Crystal record: HfCoGe (P4/nmm)

This crystal was modelled from ZrCoGe (P4/nmm) by replacing Zr by Hf.

How was it computed?
The geometry is from r2SCAN (our DFT code, 500 eV cutoff) under symmetry constraints. Single-point runs followed with AM05 (VASP). Values from PBEsol (our DFT code) and the machine-learned potential MACE-MPA-0 follow a separate relaxation.

Computing times, on virtual CPUs of a shared Intel Xeon server
Method | k-points | One run
r2SCAN (our DFT code) | 11×11×6 | 3.1 min on 1 CPU
PBEsol (our DFT code) | 11×11×6 | 2 min on 1 CPU
AM05 (VASP) | 11×11×6 | not given
r2SCAN+rVV10 (our DFT code) | 11×11×6 | 2 min on 1 CPU
MACE-MPA-0 | n/a | 1.2 s on 1 CPU
PBEsol+DMFT (w2dynamics) | 12×12×8 | not given
One run is the wall time to compute the 6-atom cell from scratch, at fixed geometry with those k-points, plus any analysis of its bands, orbitals and charges, which differs between methods. DMFT's k-points and times are for primitive cells, which can have fewer atoms, and one run covers its bands and all the iterations of its loop.

The properties listed below are for a state with no moment on Co. The density of states is a broadened average over interpolated bands, and can be 20% or more from the value at the Fermi level itself.

What does the calculation predict?
Property | Method and value
Formation energy (eV/atom) | r2SCAN gives −0.591, PBEsol gives −0.699, MACE-MPA-0 gives −0.645
Volume per atom (Å³) | r2SCAN gives 15.18, PBEsol gives 14.95, MACE-MPA-0 gives 15.57
Bulk modulus (GPa) | PBEsol gives 174, MACE-MPA-0 gives 158
Density of states at E_F (states/eV per atom) | r2SCAN gives 0.72, PBEsol gives 0.79, AM05 gives 0.83
Shear modulus (GPa) | PBEsol gives 93, MACE-MPA-0 gives 76
Debye temperature from elasticity (K) | PBEsol gives 383, MACE-MPA-0 gives 348
Highest phonon at Γ (cm⁻¹) | r2SCAN gives 295, PBEsol gives 297, MACE-MPA-0 gives 252

It has no band gap in r2SCAN, and the states at the Fermi level are mainly Co d and Hf d. Dynamical mean-field theory (PBEsol+DMFT in w2dynamics; U = 7.3 eV and J = 0.88 eV on Co d) describes the paramagnet at 600 K. Such results depend on U and J. The paramagnet is a Fermi liquid. It has a mass enhancement of 1.3 and no large unscreened d moment.

What is known of its stability?
At 0 K, r2SCAN finds no imaginary vibration at the zone centre.

Where are the atoms?
The crystal is tetragonal (P4/nmm). Its primitive cell in fractional coordinates:
a, b, c = 3.786, 3.786, 6.355 Å; α, β, γ = 90°, 90°, 90°
Co 0 0 0
Co 0.5 0.5 0
Ge 0.5 0 0.767
Ge 0 0.5 0.233
Hf 0.5 0 0.3207
Hf 0 0.5 0.6793